Relaxed structures: BaAuSn3

In BaAuSn3, a fraction x of the Sn atoms was replaced by Ge. Every composition used one cell of 5 atoms with 3 of these sites, and the atoms and the lattice relaxed.

BaAuSn3 (I4mm), relaxed in vdW-DF3-opt2 (Quantum ESPRESSO):
{"group": "I4mm", "cell": {"a": 5.067, "c": 11.136}, "sites": [["Au", "2a", 0, 0, 0.6428], ["Ba", "2a", 0, 0, 0.9996], ["Sn", "2a", 0, 0, 0.3989], ["Sn", "4b", 0, 0.5, 0.2504]]}

BaAuSn3 (I4mm), relaxed in WC (GPAW):
{"group": "I4mm", "cell": {"a": 5.023, "c": 11.072}, "sites": [["Au", "2a", 0, 0, 0.6429], ["Ba", "2a", 0, 0, 0.999], ["Sn", "2a", 0, 0, 0.399], ["Sn", "4b", 0, 0.5, 0.2506]]}

BaAuSn3 (I4mm), relaxed in LDA (SIESTA):
{"group": "I4mm", "cell": {"a": 4.997, "c": 10.902}, "sites": [["Au", "2a", 0, 0, 0.6445], ["Ba", "2a", 0, 0, 0.9977], ["Sn", "2a", 0, 0, 0.3995], ["Sn", "4b", 0, 0.5, 0.2502]]}

BaAuSn2Ge (I4mm), relaxed in PBEsol (our DFT code):
{"group": "I4mm", "cell": {"a": 4.871, "c": 10.807}, "sites": [["Au", "2a", 0, 0, 0.6325], ["Ba", "2a", 0, 0, 0.9997], ["Ge", "2a", 0, 0, 0.3974], ["Sn", "4b", 0, 0.5, 0.2563]]}

BaAuSn2Ge (I4mm), relaxed in vdW-DF3-opt2 (Quantum ESPRESSO):
{"group": "I4mm", "cell": {"a": 4.921, "c": 10.906}, "sites": [["Au", "2a", 0, 0, 0.6317], ["Ba", "2a", 0, 0, 0.0012], ["Ge", "2a", 0, 0, 0.3964], ["Sn", "4b", 0, 0.5, 0.2564]]}

BaAuSn2Ge (I4mm), relaxed in WC (GPAW):
{"group": "I4mm", "cell": {"a": 4.884, "c": 10.837}, "sites": [["Au", "2a", 0, 0, 0.6324], ["Ba", "2a", 0, 0, 0.0005], ["Ge", "2a", 0, 0, 0.3966], ["Sn", "4b", 0, 0.5, 0.2563]]}

BaAuSn2Ge (I4mm), relaxed in HSE06 (our DFT code):
{"group": "I4mm", "cell": {"a": 4.911, "c": 10.925}, "sites": [["Au", "2a", 0, 0, 0.6322], ["Ba", "2a", 0, 0, 0.0001], ["Ge", "2a", 0, 0, 0.3959], ["Sn", "4b", 0, 0.5, 0.257]]}

BaAuSn2Ge (I4mm), relaxed in HISS (our DFT code):
{"group": "I4mm", "cell": {"a": 4.89, "c": 10.895}, "sites": [["Au", "2a", 0, 0, 0.6323], ["Ba", "2a", 0, 0, 0.9999], ["Ge", "2a", 0, 0, 0.3957], ["Sn", "4b", 0, 0.5, 0.2571]]}

BaAuSn2Ge (I4mm), relaxed in LDA (SIESTA):
{"group": "I4mm", "cell": {"a": 4.863, "c": 10.679}, "sites": [["Au", "2a", 0, 0, 0.6337], ["Ba", "2a", 0, 0, 0.9996], ["Ge", "2a", 0, 0, 0.397], ["Sn", "4b", 0, 0.5, 0.2559]]}

BaAuSnGe2 (I4mm), relaxed in PBEsol (our DFT code):
{"group": "I4mm", "cell": {"a": 4.785, "c": 10.501}, "sites": [["Au", "2a", 0, 0, 0.6502], ["Ba", "2a", 0, 0, 0.0024], ["Ge", "4b", 0, 0.5, 0.25], ["Sn", "2a", 0, 0, 0.3896]]}

BaAuSnGe2 (I4mm), relaxed in WC (GPAW):
{"group": "I4mm", "cell": {"a": 4.799, "c": 10.551}, "sites": [["Au", "2a", 0, 0, 0.6492], ["Ba", "2a", 0, 0, 0.0032], ["Ge", "4b", 0, 0.5, 0.2502], ["Sn", "2a", 0, 0, 0.3892]]}

BaAuSnGe2 (I4mm), relaxed in HSE06 (our DFT code):
{"group": "I4mm", "cell": {"a": 4.803, "c": 10.688}, "sites": [["Au", "2a", 0, 0, 0.6491], ["Ba", "2a", 0, 0, 0.0022], ["Ge", "4b", 0, 0.5, 0.2508], ["Sn", "2a", 0, 0, 0.3893]]}

BaAuGe3 (I4mm), relaxed in vdW-DF3-opt2 (Quantum ESPRESSO):
{"group": "I4mm", "cell": {"a": 4.688, "c": 10.334}, "sites": [["Au", "2a", 0, 0, 0.6407], ["Ba", "2a", 0, 0, 0.0021], ["Ge", "2a", 0, 0, 0.3869], ["Ge", "4b", 0, 0.5, 0.2562]]}

BaAuGe3 (I4mm), relaxed in WC (GPAW):
{"group": "I4mm", "cell": {"a": 4.66, "c": 10.283}, "sites": [["Au", "2a", 0, 0, 0.6407], ["Ba", "2a", 0, 0, 0.0016], ["Ge", "2a", 0, 0, 0.3871], ["Ge", "4b", 0, 0.5, 0.2563]]}

BaAuGe3 (I4mm), relaxed in HSE06 (our DFT code):
{"group": "I4mm", "cell": {"a": 4.664, "c": 10.397}, "sites": [["Au", "2a", 0, 0, 0.6411], ["Ba", "2a", 0, 0, 0.0009], ["Ge", "2a", 0, 0, 0.3869], ["Ge", "4b", 0, 0.5, 0.2566]]}
